Relaxed structures: MgSc3Pd2

The outermost plane of Mg on both faces of a (110) film of MgSc3Pd2 was replaced by Li, Zn or Cd. The film has 30 atoms in its cell. They relaxed, at the in-plane lattice that an earlier step gave it.

A (110) film of MgSc3Pd2, about 12 Å thick, relaxed in PBEsol:
30
Lattice="10.1372 0 0 0 4.7407 0 0 0 22.4967" pbc="T T F"
Mg 5.069 0 6.424
Sc 3.081 2.37 6.513
Sc 7.057 2.37 6.513
Sc 0 2.37 6.555
Pd 1.61 0 6.755
Pd 8.528 0 6.755
Pd 1.624 2.37 8.84
Mg 5.069 2.37 8.843
Pd 8.514 2.37 8.84
Sc 0 0 8.913
Sc 3.155 0 8.862
Sc 6.983 0 8.862
Pd 1.608 0 11.248
Mg 5.069 0 11.248
Pd 8.529 0 11.248
Sc 0 2.37 11.248
Sc 3.117 2.37 11.248
Sc 7.021 2.37 11.248
Sc 0 0 13.584
Sc 3.155 0 13.635
Sc 6.983 0 13.635
Pd 1.624 2.37 13.657
Mg 5.069 2.37 13.654
Pd 8.514 2.37 13.657
Pd 1.61 0 15.741
Pd 8.528 0 15.741
Sc 0 2.37 15.942
Sc 3.081 2.37 15.984
Sc 7.057 2.37 15.984
Mg 5.069 0 16.073

A (110) film of MgSc3Pd2, about 12 Å thick, relaxed in r2SCAN:
30
Lattice="10.1372 0 0 0 4.7407 0 0 0 22.4967" pbc="T T F"
Mg 5.069 0 6.334
Sc 3.112 2.37 6.424
Sc 7.026 2.37 6.424
Sc 0 2.37 6.499
Pd 1.623 0 6.691
Pd 8.515 0 6.691
Sc 3.166 0 8.817
Sc 6.971 0 8.817
Pd 1.644 2.37 8.802
Mg 5.069 2.37 8.807
Pd 8.493 2.37 8.802
Sc 0 0 8.879
Pd 1.621 0 11.248
Mg 5.069 0 11.248
Pd 8.516 0 11.248
Sc 0 2.37 11.248
Sc 3.134 2.37 11.248
Sc 7.004 2.37 11.248
Sc 0 0 13.617
Sc 3.166 0 13.679
Sc 6.971 0 13.679
Pd 1.644 2.37 13.694
Mg 5.069 2.37 13.69
Pd 8.493 2.37 13.694
Pd 1.623 0 15.806
Pd 8.515 0 15.806
Sc 0 2.37 15.998
Sc 3.112 2.37 16.072
Sc 7.026 2.37 16.072
Mg 5.069 0 16.163

A (110) film of MgSc3Pd2, about 12 Å thick, with Li for the outermost Mg, relaxed in PBEsol:
30
Lattice="10.1372 0 0 0 4.7407 0 0 0 22.6484" pbc="T T F"
Li 5.069 0 6.566
Sc 0 2.37 6.614
Sc 3.063 2.37 6.62
Sc 7.074 2.37 6.62
Pd 1.595 0 6.83
Pd 8.542 0 6.83
Sc 3.148 0 8.937
Sc 6.989 0 8.937
Pd 1.615 2.37 8.922
Mg 5.069 2.37 8.914
Pd 8.522 2.37 8.922
Sc 0 0 8.988
Pd 1.625 0 11.324
Mg 5.069 0 11.324
Pd 8.512 0 11.324
Sc 0 2.37 11.324
Sc 3.115 2.37 11.324
Sc 7.022 2.37 11.324
Sc 0 0 13.66
Sc 3.148 0 13.712
Sc 6.989 0 13.712
Pd 1.615 2.37 13.726
Mg 5.069 2.37 13.735
Pd 8.522 2.37 13.726
Pd 1.595 0 15.818
Pd 8.542 0 15.818
Sc 0 2.37 16.035
Sc 3.063 2.37 16.028
Sc 7.074 2.37 16.028
Li 5.069 0 16.083

A (110) film of MgSc3Pd2, about 12 Å thick, with Li for the outermost Mg, relaxed in r2SCAN:
30
Lattice="10.1372 0 0 0 4.7407 0 0 0 22.6484" pbc="T T F"
Li 5.069 0 6.488
Sc 3.097 2.37 6.54
Sc 7.04 2.37 6.54
Sc 0 2.37 6.553
Pd 1.613 0 6.767
Pd 8.524 0 6.767
Sc 3.158 0 8.896
Sc 6.979 0 8.896
Pd 1.634 2.37 8.881
Mg 5.069 2.37 8.891
Pd 8.503 2.37 8.881
Sc 0 0 8.953
Pd 1.632 0 11.324
Mg 5.069 0 11.324
Pd 8.505 0 11.324
Sc 0 2.37 11.324
Sc 3.128 2.37 11.324
Sc 7.01 2.37 11.324
Sc 0 0 13.696
Sc 3.158 0 13.752
Sc 6.979 0 13.752
Pd 1.634 2.37 13.767
Mg 5.069 2.37 13.757
Pd 8.503 2.37 13.767
Pd 1.613 0 15.882
Pd 8.524 0 15.882
Sc 0 2.37 16.095
Sc 3.097 2.37 16.108
Sc 7.04 2.37 16.108
Li 5.069 0 16.16

A (110) film of MgSc3Pd2, about 12 Å thick, with Zn for the outermost Mg, relaxed in PBEsol:
30
Lattice="10.1372 0 0 0 4.7407 0 0 0 22.6484" pbc="T T F"
Sc 0 2.37 6.631
Sc 3.217 2.37 6.593
Sc 6.921 2.37 6.593
Pd 1.616 0 6.844
Pd 8.521 0 6.844
Zn 5.069 0 6.9
Sc 3.159 0 8.935
Sc 6.978 0 8.935
Pd 1.659 2.37 8.872
Pd 8.478 2.37 8.872
Sc 0 0 8.979
Mg 5.069 2.37 8.989
Pd 1.58 0 11.324
Mg 5.069 0 11.324
Pd 8.557 0 11.324
Sc 0 2.37 11.324
Sc 3.078 2.37 11.324
Sc 7.059 2.37 11.324
Sc 0 0 13.67
Sc 3.159 0 13.714
Sc 6.978 0 13.714
Mg 5.069 2.37 13.659
Pd 1.659 2.37 13.776
Pd 8.478 2.37 13.776
Zn 5.069 0 15.749
Pd 1.616 0 15.804
Pd 8.521 0 15.804
Sc 0 2.37 16.018
Sc 3.217 2.37 16.056
Sc 6.921 2.37 16.056

A (110) film of MgSc3Pd2, about 12 Å thick, with Zn for the outermost Mg, relaxed in r2SCAN:
30
Lattice="10.1372 0 0 0 4.7407 0 0 0 22.6484" pbc="T T F"
Sc 3.247 2.37 6.507
Sc 6.891 2.37 6.507
Sc 0 2.37 6.576
Pd 1.628 0 6.779
Zn 5.069 0 6.808
Pd 8.51 0 6.779
Pd 1.675 2.37 8.841
Pd 8.462 2.37 8.841
Sc 0 0 8.948
Sc 3.17 0 8.89
Sc 6.967 0 8.89
Mg 5.069 2.37 8.953
Pd 1.596 0 11.324
Mg 5.069 0 11.324
Pd 8.541 0 11.324
Sc 0 2.37 11.324
Sc 3.099 2.37 11.324
Sc 7.038 2.37 11.324
Sc 0 0 13.7
Mg 5.069 2.37 13.696
Sc 3.17 0 13.759
Sc 6.967 0 13.759
Pd 1.675 2.37 13.808
Pd 8.462 2.37 13.808
Zn 5.069 0 15.84
Pd 1.628 0 15.869
Pd 8.51 0 15.869
Sc 0 2.37 16.072
Sc 3.247 2.37 16.142
Sc 6.891 2.37 16.142

A (110) film of MgSc3Pd2, about 12 Å thick, with Cd for the outermost Mg, relaxed in PBEsol:
30
Lattice="10.1372 0 0 0 4.7407 0 0 0 22.6484" pbc="T T F"
Sc 0 2.37 6.623
Sc 3.154 2.37 6.559
Sc 6.983 2.37 6.559
Cd 5.069 0 6.734
Pd 1.602 0 6.837
Pd 8.535 0 6.837
Sc 3.138 0 8.947
Sc 7 0 8.947
Pd 1.649 2.37 8.874
Pd 8.488 2.37 8.874
Sc 0 0 8.981
Mg 5.069 2.37 8.956
Pd 1.587 0 11.324
Mg 5.069 0 11.324
Pd 8.55 0 11.324
Sc 0 2.37 11.324
Sc 3.093 2.37 11.324
Sc 7.044 2.37 11.324
Sc 0 0 13.667
Sc 3.138 0 13.701
Sc 7 0 13.701
Mg 5.069 2.37 13.693
Pd 1.649 2.37 13.775
Pd 8.488 2.37 13.775
Pd 1.602 0 15.812
Pd 8.535 0 15.812
Cd 5.069 0 15.915
Sc 0 2.37 16.025
Sc 3.154 2.37 16.089
Sc 6.983 2.37 16.089

A (110) film of MgSc3Pd2, about 12 Å thick, with Cd for the outermost Mg, relaxed in r2SCAN:
30
Lattice="10.1372 0 0 0 4.7407 0 0 0 22.6484" pbc="T T F"
Sc 3.178 2.37 6.469
Sc 6.959 2.37 6.469
Cd 5.069 0 6.64
Sc 0 2.37 6.565
Pd 1.612 0 6.773
Pd 8.526 0 6.773
Pd 1.666 2.37 8.84
Pd 8.471 2.37 8.84
Sc 0 0 8.95
Sc 3.149 0 8.904
Sc 6.988 0 8.904
Mg 5.069 2.37 8.915
Pd 1.604 0 11.324
Mg 5.069 0 11.324
Pd 8.533 0 11.324
Sc 0 2.37 11.324
Sc 3.114 2.37 11.324
Sc 7.023 2.37 11.324
Sc 0 0 13.699
Sc 3.149 0 13.745
Sc 6.988 0 13.745
Mg 5.069 2.37 13.733
Pd 1.666 2.37 13.809
Pd 8.471 2.37 13.809
Pd 1.612 0 15.876
Pd 8.526 0 15.876
Cd 5.069 0 16.009
Sc 0 2.37 16.083
Sc 3.178 2.37 16.179
Sc 6.959 2.37 16.179
